Relaxed structures: Y8NSe3S3

One point defect at a time was put into Y8NSe3S3: S-on-Se antisite; N interstitial; Y interstitial. The perfect cell has 30 atoms. Its lattice was held, and the atoms relaxed.

A neutral S-on-Se antisite in Y8NSe3S3 (R-3m), 30-atom cell, relaxed in r2SCAN:
{"group": "C2/m", "cell": {"a": 13.518, "b": 7.804, "c": 13.816, "beta": 109.03}, "sites": [["N", "4i", 0.2492, 0, 0.2483], ["S", "2a", 0, 0, 0], ["S", "4i", 0.2488, 0.5, 0.2455], ["S", "8j", 0.0008, 0.2502, 0.7506], ["Se", "2d", 0, 0.5, 0.5], ["Se", "4e", 0.25, 0.25, 0], ["Se", "4f", 0.25, 0.25, 0.5], ["Y", "4i", 0.1179, 0, 0.8669], ["Y", "4i", 0.121, 0.5, 0.3617], ["Y", "4i", 0.1325, 0, 0.3549], ["Y", "4i", 0.1335, 0.5, 0.8569], ["Y", "8j", 0.1347, 0.2252, 0.1401], ["Y", "8j", 0.1398, 0.2716, 0.6453]]}

A neutral S-on-Se antisite in Y8NSe3S3 (R-3m), 30-atom cell, relaxed in PBEsol:
{"group": "C2/m", "cell": {"a": 13.36, "b": 7.714, "c": 13.662, "beta": 109.02}, "sites": [["N", "4i", 0.2487, 0.5, 0.7481], ["S", "2d", 0, 0.5, 0.5], ["S", "4i", 0.2486, 0, 0.7452], ["S", "8j", 0.0007, 0.2499, 0.2506], ["Se", "2a", 0, 0, 0], ["Se", "4e", 0.25, 0.25, 0], ["Se", "4f", 0.25, 0.25, 0.5], ["Y", "4i", 0.1183, 0.5, 0.3678], ["Y", "4i", 0.1213, 0, 0.8625], ["Y", "4i", 0.1329, 0.5, 0.8553], ["Y", "4i", 0.1338, 0, 0.3571], ["Y", "8j", 0.1346, 0.2752, 0.6397], ["Y", "8j", 0.14, 0.2281, 0.1452]]}

A neutral N interstitial in Y8NSe3S3 (R-3m), 30-atom cell, relaxed in r2SCAN:
{"group": "R-3m", "cell": {"a": 7.804, "c": 39.183}, "sites": [["N", "3b", 0, 0, 0.5], ["N", "6c", 0, 0, 0.2592], ["S", "18h", 0.002, 0.501, 0.7509], ["Se", "9d", 0, 0.5, 0.5], ["Se", "9e", 0, 0.5, 0], ["Y", "6c", 0, 0, 0.1217], ["Y", "6c", 0, 0, 0.3798], ["Y", "18h", 0.0326, 0.5163, 0.3825], ["Y", "18h", 0.0398, 0.5199, 0.1271]]}

A neutral N interstitial in Y8NSe3S3 (R-3m), 30-atom cell, relaxed in PBEsol:
{"group": "R-3m", "cell": {"a": 7.714, "c": 38.748}, "sites": [["N", "3b", 0, 0, 0.5], ["N", "6c", 0, 0, 0.2577], ["S", "18h", 0.0006, 0.5003, 0.7508], ["Se", "9d", 0, 0.5, 0.5], ["Se", "9e", 0, 0.5, 0], ["Y", "6c", 0, 0, 0.1216], ["Y", "6c", 0, 0, 0.3792], ["Y", "18h", 0.0324, 0.5162, 0.3827], ["Y", "18h", 0.0359, 0.518, 0.1269]]}

A neutral Y interstitial in Y8NSe3S3 (R-3m), 30-atom cell, relaxed in r2SCAN:
31
Lattice="-7.8045 0 0 3.9022 6.7589 0 3.9022 2.253 -13.061" pbc="T T T"
S 3.9 8.993 -13.011
N 3.9 2.342 -12.92
S 2.007 5.643 -12.948
S 5.793 5.643 -12.948
Y 3.9 4.308 -11.611
Y -0.002 4.496 -11.559
Y 1.826 7.985 -11.585
Y 5.974 7.985 -11.585
Se -1.959 3.391 -9.776
Se 1.955 3.391 -9.776
Se -0.002 6.759 -9.773
Y -3.904 2.251 -7.995
Y -0.002 2.355 -8.014
Y -1.791 5.537 -7.945
Y 1.787 5.537 -7.945
N -0.002 4.552 -6.664
S -1.961 7.839 -6.578
S 1.957 7.839 -6.578
S 3.9 4.515 -6.535
Y -1.654 3.457 -5.337
Y 1.65 3.457 -5.337
Y -0.002 6.615 -5.064
Y 3.9 6.773 -5.058
Se -0.002 2.255 -3.273
Y -3.904 3.012 -3.25
Se -2.076 5.437 -3.245
Se 2.072 5.437 -3.245
Y -0.002 4.513 -1.467
Y -6.007 1.021 -1.352
Y -1.802 1.021 -1.352
Y -3.904 4.805 -1.049

A neutral Y interstitial in Y8NSe3S3 (R-3m), 30-atom cell, relaxed in PBEsol:
31
Lattice="-7.7136 0 0 3.8568 6.6802 0 3.8568 2.2267 -12.9159" pbc="T T T"
S 3.855 8.896 -12.88
N 3.855 2.319 -12.77
S 1.972 5.576 -12.816
S 5.738 5.576 -12.816
Y 3.855 4.272 -11.474
Y 1.804 7.899 -11.454
Y 5.905 7.899 -11.454
Y -0.002 4.441 -11.417
Se -1.936 3.353 -9.665
Se 1.932 3.353 -9.665
Se -0.002 6.681 -9.671
Y -3.859 2.221 -7.924
Y -0.002 2.346 -7.917
Y -1.774 5.479 -7.863
Y 1.77 5.479 -7.863
N -0.002 4.502 -6.589
S 3.855 4.458 -6.469
S -1.936 7.753 -6.495
S 1.932 7.753 -6.495
Y -1.642 3.423 -5.27
Y 1.638 3.423 -5.27
Y -0.002 6.504 -5.022
Y 3.855 6.684 -4.993
Se -0.002 2.231 -3.243
Y -3.859 2.94 -3.217
Se -2.057 5.372 -3.202
Se 2.053 5.372 -3.202
Y -0.002 4.456 -1.454
Y -5.957 1.003 -1.333
Y -1.761 1.003 -1.333
Y -3.859 4.761 -1.041
